Cubic Ag3AuIn4Sn4 from first principles

Ag3AuIn4Sn4 was modelled from CuInSn (F-43m) by replacing Cu by Ag, then replacing 25% of the Ag by Au in an ordered pattern.

How was it computed?
VASP relaxed the cell in r2SCAN, with PBE PAW potentials (Ag, In_d, Sn_d, Au), a 450 eV cutoff, Gaussian smearing of 0.1 eV. A copy was also relaxed with PBEsol (VASP) and the machine-learned potential MACE-MPA-0.

Computing times, on virtual CPUs of a shared Intel Xeon server
Method | k-points | One run
r2SCAN (VASP) | 5×5×5 | 3 min on 2 CPUs
PBEsol (VASP) | 5×5×5 | 2.6 min on 1 CPU
MACE-MPA-0 | n/a | under 1 s on 1 CPU
One run is the wall time to compute the 12-atom cell from scratch, at fixed geometry with those k-points, plus any analysis of its bands, orbitals and charges, which differs between methods.

In a related crystal, the density of states within 0.4 eV of E_F still moved on a denser k-mesh. The density of states is a broadened average over interpolated bands, and can be 20% or more from the value at the Fermi level itself.

What does the calculation predict?
Property | Method and value
Formation energy (eV/atom) | r2SCAN gives −0.040, PBEsol gives −0.080, MACE-MPA-0 gives −0.062
Volume per atom (Å³) | r2SCAN gives 24.71, PBEsol gives 24.13, MACE-MPA-0 gives 25.69
Bulk modulus (GPa) | MACE-MPA-0 gives 51
Density of states within 0.4 eV of E_F (states/eV per atom) | r2SCAN gives 0.32, PBEsol gives 0.34

It has no band gap in r2SCAN.

What is known of its stability?
At 0 K, MACE-MPA-0 finds no imaginary vibration at the zone centre.

Where are the atoms?
data_Ag3AuIn4Sn4
_symmetry_space_group_name_H-M 'P-43m'
_symmetry_Int_Tables_number 215
_cell_length_a 6.668
_cell_length_b 6.668
_cell_length_c 6.668
_cell_angle_alpha 90
_cell_angle_beta 90
_cell_angle_gamma 90
loop_
_atom_site_label
_atom_site_fract_x
_atom_site_fract_y
_atom_site_fract_z
Au1 0 0 0
Ag1 0 0.5 0.5
In1 0.2494 0.2494 0.7506
Sn1 0.2495 0.2495 0.2495